Relaxed structures: Sc2AlGaSiO8

Biaxial strain was applied to Sc2AlGaSiO8 in the (010) plane. Positive strain is tensile. Indices refer to the conventional cell of the ordered crystal (Cm). The atoms and the rest of the lattice relaxed, so that the only stress is the imposed one.

Sc2AlGaSiO8 (Cm), -1% biaxial strain in the (010) plane, relaxed in PBEsol:
{"group": "Cm", "cell": {"a": 11.368, "b": 2.938, "c": 9.567, "beta": 123.62}, "sites": [["Al", "2a", 0.2472, 0, 0.6318], ["Ga", "2a", 0.2545, 0.5, 0.3674], ["O", "2a", 0.093, 0.5, 0.9839], ["O", "2a", 0.1056, 0, 0.2226], ["O", "2a", 0.1411, 0, 0.7194], ["O", "2a", 0.1505, 0.5, 0.4876], ["O", "2a", 0.3511, 0, 0.5231], ["O", "2a", 0.363, 0.5, 0.2783], ["O", "2a", 0.3872, 0.5, 0.7732], ["O", "2a", 0.4035, 0, 0.0135], ["Sc", "2a", 0.0449, 0.5, 0.7473], ["Sc", "2a", 0.4619, 0, 0.2552], ["Si", "2a", 0.4966, 0.5, 0.9966]]}

Sc2AlGaSiO8 (Cm), +1% biaxial strain in the (010) plane, relaxed in PBEsol:
{"group": "Cm", "cell": {"a": 11.597, "b": 2.906, "c": 9.76, "beta": 123.62}, "sites": [["Al", "2a", 0.2458, 0, 0.632], ["Ga", "2a", 0.256, 0.5, 0.367], ["O", "2a", 0.0886, 0.5, 0.979], ["O", "2a", 0.1086, 0, 0.2227], ["O", "2a", 0.1385, 0, 0.7174], ["O", "2a", 0.1513, 0.5, 0.4876], ["O", "2a", 0.3503, 0, 0.5234], ["O", "2a", 0.3663, 0.5, 0.2813], ["O", "2a", 0.3838, 0.5, 0.7732], ["O", "2a", 0.4075, 0, 0.0178], ["Sc", "2a", 0.0413, 0.5, 0.7445], ["Sc", "2a", 0.4661, 0, 0.2582], ["Si", "2a", 0.4961, 0.5, 0.996]]}

Sc2AlGaSiO8 (Cm), +2% biaxial strain in the (010) plane, relaxed in PBEsol:
{"group": "Cm", "cell": {"a": 11.712, "b": 2.893, "c": 9.857, "beta": 123.62}, "sites": [["Al", "2a", 0.245, 0, 0.632], ["Ga", "2a", 0.2569, 0.5, 0.3667], ["O", "2a", 0.0862, 0.5, 0.9764], ["O", "2a", 0.1104, 0, 0.223], ["O", "2a", 0.1368, 0, 0.7163], ["O", "2a", 0.1516, 0.5, 0.4879], ["O", "2a", 0.3498, 0, 0.5232], ["O", "2a", 0.3683, 0.5, 0.2829], ["O", "2a", 0.3819, 0.5, 0.773], ["O", "2a", 0.4097, 0, 0.0201], ["Sc", "2a", 0.0393, 0.5, 0.7429], ["Sc", "2a", 0.4684, 0, 0.26], ["Si", "2a", 0.4957, 0.5, 0.9956]]}

Sc2AlGaSiO8 (Cm), +2% biaxial strain in the (010) plane, other dimensions held, relaxed in PBEsol:
{"group": "Cm", "cell": {"a": 11.712, "b": 2.922, "c": 9.857, "beta": 123.62}, "sites": [["Al", "2a", 0.2552, 0.5, 0.3683], ["Ga", "2a", 0.2429, 0, 0.6328], ["O", "2a", 0.09, 0.5, 0.9794], ["O", "2a", 0.1181, 0, 0.2266], ["O", "2a", 0.1309, 0, 0.7162], ["O", "2a", 0.1506, 0.5, 0.4767], ["O", "2a", 0.348, 0, 0.5122], ["O", "2a", 0.364, 0.5, 0.2846], ["O", "2a", 0.3896, 0.5, 0.7774], ["O", "2a", 0.4141, 0, 0.0241], ["Sc", "2a", 0.0321, 0.5, 0.7402], ["Sc", "2a", 0.4603, 0, 0.2572], ["Si", "2a", 0.0042, 0, 0.0043]]}
